Relaxed structures: BaCd2P2

Biaxial strain was applied to BaCd2P2 in the (0001) plane. Positive strain is tensile. Indices refer to the conventional cell of the ordered crystal (P-3m1). The atoms and the rest of the lattice relaxed, so that the only stress is the imposed one.

BaCd2P2 (P-3m1), -0.8% biaxial strain in the (0001) plane, relaxed in LDA (GPAW):
{"group": "P-3m1", "cell": {"a": 4.289, "c": 7.447}, "sites": [["Ba", "1a", 0, 0, 0], ["Cd", "2d", "1/3", "2/3", 0.6307], ["P", "2d", "1/3", "2/3", 0.2669]]}

BaCd2P2 (P-3m1), +0.8% biaxial strain in the (0001) plane, relaxed in PBE (VASP):
{"group": "P-3m1", "cell": {"a": 4.487, "c": 7.561}, "sites": [["Ba", "1a", 0, 0, 0], ["Cd", "2d", "1/3", "2/3", 0.6316], ["P", "2d", "1/3", "2/3", 0.2648]]}

BaCd2P2 (P-3m1), +0.8% biaxial strain in the (0001) plane, relaxed in LDA (GPAW):
{"group": "P-3m1", "cell": {"a": 4.358, "c": 7.366}, "sites": [["Ba", "1a", 0, 0, 0], ["Cd", "2d", "1/3", "2/3", 0.6323], ["P", "2d", "1/3", "2/3", 0.2666]]}

BaCd2P2 (P-3m1), +1.6% biaxial strain in the (0001) plane, relaxed in PBE (VASP):
{"group": "P-3m1", "cell": {"a": 4.522, "c": 7.523}, "sites": [["Ba", "1a", 0, 0, 0], ["Cd", "2d", "1/3", "2/3", 0.632], ["P", "2d", "1/3", "2/3", 0.2646]]}

BaCd2P2 (P-3m1), +1.6% biaxial strain in the (0001) plane, relaxed in LDA (GPAW):
{"group": "P-3m1", "cell": {"a": 4.393, "c": 7.325}, "sites": [["Ba", "1a", 0, 0, 0], ["Cd", "2d", "1/3", "2/3", 0.6331], ["P", "2d", "1/3", "2/3", 0.2664]]}

BaCd2P2 (P-3m1), +1.6% biaxial strain in the (0001) plane, other dimensions held, relaxed in PBE (VASP):
{"group": "P-3m1", "cell": {"a": 4.522, "c": 7.6}, "sites": [["Ba", "1a", 0, 0, 0], ["Cd", "2d", "1/3", "2/3", 0.6314], ["P", "2d", "1/3", "2/3", 0.2656]]}

BaCd2P2 (P-3m1), +1.6% biaxial strain in the (0001) plane, other dimensions held, relaxed in LDA (GPAW):
{"group": "P-3m1", "cell": {"a": 4.393, "c": 7.406}, "sites": [["Ba", "1a", 0, 0, 0], ["Cd", "2d", "1/3", "2/3", 0.6322], ["P", "2d", "1/3", "2/3", 0.2675]]}
